Relaxed structures: Sr2ZrTiO6

The crystal structure of Sr2ZrTiO6 was changed from P4/mmm to Fm-3m or Pmm2. The composition was held, and the atoms and the lattice relaxed within each structure's symmetry.

Sr2ZrTiO6 (P4/mmm), unstable to distortion according to a learned potential, relaxed in PBEsol (GPAW):
{"group": "P4/mmm", "cell": {"a": 5.661, "c": 4.035}, "sites": [["O", "1a", 0, 0, 0], ["O", "1c", 0.5, 0.5, 0], ["O", "4k", 0.2574, 0.2574, 0.5], ["Sr", "2f", 0, 0.5, 0], ["Ti", "1d", 0.5, 0.5, 0.5], ["Zr", "1b", 0, 0, 0.5]]}

Sr2ZrTiO6 (P4/mmm), unstable to distortion according to a learned potential, relaxed in PBEsol+U (VASP):
{"group": "P4/mmm", "cell": {"a": 5.68, "c": 4.048}, "sites": [["O", "1a", 0, 0, 0], ["O", "1c", 0.5, 0.5, 0], ["O", "4k", 0.2571, 0.2571, 0.5], ["Sr", "2f", 0, 0.5, 0], ["Ti", "1d", 0.5, 0.5, 0.5], ["Zr", "1b", 0, 0, 0.5]]}

Sr2ZrTiO6 (Pmm2), unstable to distortion according to a learned potential, relaxed in PBEsol (GPAW):
{"group": "Pmm2", "cell": {"a": 4.027, "b": 5.663, "c": 5.672}, "sites": [["O", "1a", 0, 0, 0.4792], ["O", "1b", 0, 0.5, 0.9926], ["O", "2h", 0.5, 0.2557, 0.2347], ["O", "2h", 0.5, 0.259, 0.7494], ["Sr", "1a", 0, 0, 0.008], ["Sr", "1b", 0, 0.5, 0.5079], ["Ti", "1d", 0.5, 0.5, 0.0024], ["Zr", "1c", 0.5, 0, 0.5013]]}
